Relaxed structures: Bi2RuFeO6

In Bi2RuFeO6, every Fe atom was replaced by Sc or Ti. Each began in the structure of Bi2RuFeO6, and the atoms and the lattice relaxed within its symmetry.

Bi2RuScO6 (R3), held on the lattice of Bi2RuFeO6, spin-polarized, relaxed in PBEsol (GPAW):
{"group": "R3", "cell": {"a": 5.62, "c": 13.312}, "sites": [["Bi", "3a", 0, 0, 0.0133], ["Bi", "3a", 0, 0, 0.5156], ["O", "9b", 0.016, 0.4253, 0.0377], ["O", "9b", 0.0189, 0.598, 0.5469], ["Ru", "3a", 0, 0, 0.2841], ["Sc", "3a", 0, 0, 0.7793]]}
